Relaxed structures: Au5AgSi

One point defect at a time was put into Au5AgSi: Si vacancy; Ag interstitial. The perfect cell has 28 atoms. Its lattice was held, and the atoms relaxed.

Au5AgSi (P4/mmm), relaxed in PBEsol:
{"group": "P4/mmm", "cell": {"a": 4.153, "c": 6.948}, "sites": [["Ag", "1a", 0, 0, 0], ["Au", "1c", 0.5, 0.5, 0], ["Au", "4i", 0, 0.5, 0.2902], ["Si", "1d", 0.5, 0.5, 0.5]]}

A neutral Si vacancy in Au5AgSi (P4/mmm), 28-atom cell, relaxed in r2SCAN:
{"group": "I4/mmm", "cell": {"a": 8.386, "c": 14.002}, "sites": [["Ag", "8f", 0.25, 0.25, 0.25], ["Au", "4d", 0, 0.5, 0.25], ["Au", "4e", 0, 0, 0.2545], ["Au", "16n", 0, 0.2434, 0.399], ["Au", "16n", 0, 0.2507, 0.105], ["Si", "2a", 0, 0, 0], ["Si", "4c", 0, 0.5, 0]]}

A neutral Si vacancy in Au5AgSi (P4/mmm), 28-atom cell, relaxed in PBEsol:
{"group": "I4/mmm", "cell": {"a": 8.306, "c": 13.895}, "sites": [["Ag", "8f", 0.25, 0.25, 0.25], ["Au", "4d", 0, 0.5, 0.25], ["Au", "4e", 0, 0, 0.253], ["Au", "16n", 0, 0.2428, 0.3987], ["Au", "16n", 0, 0.2511, 0.1053], ["Si", "2a", 0, 0, 0], ["Si", "4c", 0, 0.5, 0]]}

A neutral Ag interstitial in Au5AgSi (P4/mmm), 28-atom cell, relaxed in r2SCAN:
{"group": "I4/mmm", "cell": {"a": 8.386, "c": 14.002}, "sites": [["Ag", "2b", 0, 0, 0.5], ["Ag", "4d", 0, 0.5, 0.25], ["Ag", "4e", 0, 0, 0.2645], ["Au", "8f", 0.25, 0.25, 0.25], ["Au", "16n", 0, 0.2394, 0.1072], ["Au", "16n", 0, 0.2762, 0.395], ["Si", "8h", 0.2473, 0.2473, 0]]}

A neutral Ag interstitial in Au5AgSi (P4/mmm), 28-atom cell, relaxed in PBEsol:
{"group": "I4/mmm", "cell": {"a": 8.306, "c": 13.895}, "sites": [["Ag", "2a", 0, 0, 0], ["Ag", "4d", 0, 0.5, 0.25], ["Ag", "4e", 0, 0, 0.2354], ["Au", "8f", 0.25, 0.25, 0.25], ["Au", "16n", 0, 0.2391, 0.3924], ["Au", "16n", 0, 0.276, 0.1056], ["Si", "8h", 0.248, 0.248, 0.5]]}
